Relaxed structures: GeSe2

In GeSe2, every Ge atom was replaced by Si, Sn or Hf. Each began in the structure of GeSe2, and the atoms and the lattice relaxed within its symmetry.

SnSe2 (I-42d), held on the lattice of GeSe2, relaxed in PBE:
{"group": "I-42d", "cell": {"a": 6.071, "c": 9.647}, "sites": [["Se", "8d", 0.2262, 0.75, 0.625], ["Sn", "4a", 0, 0, 0]]}
